Trigonal Mg2LaBiO6 from first principles

Mg2LaBiO6 was built from Ca2LaBiO6 (R-3) by replacing Ca by Mg.

We optimised the atoms and lattice with plane-wave HSE06 in our DFT code, keeping the symmetry. For comparison we relaxed it with r2SCAN (our DFT code) and the machine-learned potential SevenNet-l3i5.

Computing times, on virtual CPUs of a shared AMD EPYC server
Method | k-points | One run
HSE06 (our DFT code) | 5×5×5 | 59 s on 2 CPUs
r2SCAN (our DFT code) | 5×5×5 | 31 s on 1 CPU
r2SCAN+rVV10 (our DFT code) | 5×5×5 | 56 s on 1 CPU
mTASK (VASP) | 5×5×5 | not given
HISS (our DFT code) | 3×3×3 | 44 s on 1 CPU
SevenNet-l3i5 | n/a | under 1 s on 1 CPU
One run is the wall time to compute the 10-atom cell from scratch, at fixed geometry with those k-points, plus any analysis of its bands, orbitals and charges, which differs between methods. Semilocal runs correct the energies, forces and stresses of HISS (our DFT code) for a coarse k-mesh, and a single run's time leaves them out.

Spin-orbit coupling is left out of the properties listed below, though the crystal holds Bi.

The crystal is trigonal (R-3). Its primitive cell in extended XYZ format, in Å:
10
Lattice="2.8123 1.6237 4.9675 -2.8123 1.6237 4.9675 0 -3.2474 4.9675" pbc="T T T"
O 1.611 -0.109 6.117
O -1.611 0.109 8.785
O -0.9 -1.34 6.117
O 0.9 1.34 8.785
O -0.711 1.45 6.117
O 0.711 -1.45 8.785
Mg 0 0 10.439
Mg 0 0 4.463
La 0 0 0
Bi 0 0 7.451

La has 6 O at 2.40 Å; Mg has 6 O at 2.04 to 2.31 Å; Bi has 6 O at 2.09 Å.

At 0 K, HSE06 finds no imaginary vibration at the zone centre.

Band gap (eV): HSE06 gives 3.66, r2SCAN gives 2.49
Formation energy (eV/atom): HSE06 gives −2.186, r2SCAN gives −2.354, SevenNet-l3i5 gives −2.165
Volume per atom (Å³): HSE06 gives 13.61, r2SCAN gives 13.76, SevenNet-l3i5 gives 14.21
Bulk modulus (GPa): SevenNet-l3i5 gives 116
Harmonic-mean electron mass (m_e): r2SCAN gives 0.600
Harmonic-mean hole mass (m_e): r2SCAN gives 1.92

In HSE06 the gap is indirect. The hybrid HISS in our DFT code disagrees on the harmonic-mean hole mass, giving 1.29 m_e. Local-orbital AM05 in the program SIESTA disagrees on the band gap, giving 1.30 eV.